Tetragonal LaHfN2 from first principles

The starting structure is that of HfN (Fm-3m), with 1/2 of the Hf replaced by La in one ordered arrangement.

Method
We optimised the atoms and lattice with plane-wave PBEsol in VASP, keeping the symmetry. For comparison we relaxed it with the machine-learned potential PET-OMat-S.

Computing times, on virtual CPUs of a shared server
Method | k-points | One run
PBEsol (VASP) | 11×11×8 | 86 s on 1 CPU
SCAN (VASP) | 11×11×8 | 4.5 min on 1 CPU
PET-OMat-S | n/a | under 1 s on 1 CPU
One run is the wall time to compute the 4-atom cell from scratch, at fixed geometry with those k-points, plus any analysis of its bands, orbitals and charges, which differs between methods.

A machine-learned potential finds that this structure, once disturbed, distorts and gains at least 123 meV per atom. The Fermi velocity is from interpolated bands, which at times puts it 10 to 20% too low. The density of states is a broadened average over interpolated bands, and can be 20% or more from the value at the Fermi level itself.

Structure
data_LaHfN2
_symmetry_space_group_name_H-M 'P4/mmm'
_symmetry_Int_Tables_number 123
_cell_length_a 3.458
_cell_length_b 3.458
_cell_length_c 4.871
_cell_angle_alpha 90
_cell_angle_beta 90
_cell_angle_gamma 90
loop_
_atom_site_label
_atom_site_fract_x
_atom_site_fract_y
_atom_site_fract_z
N1 0 0 0.5
N2 0.5 0.5 0
La1 0 0 0
Hf1 0.5 0.5 0.5

Properties
Property | PBEsol | PET-OMat-S
Formation energy (eV/atom) | −1.365 | −1.277
Volume per atom (Å³) | 14.57 | 14.99
Bulk modulus (GPa) | n/a | 175
Density of states at E_F (states/eV per atom) | 0.26 | n/a
Mean Fermi velocity (10⁵ m/s) | 7.7 | n/a

It has no band gap in PBEsol.

Stability
At 0 K, PET-OMat-S finds it unstable, with imaginary vibration at the zone centre (down to 184i cm⁻¹).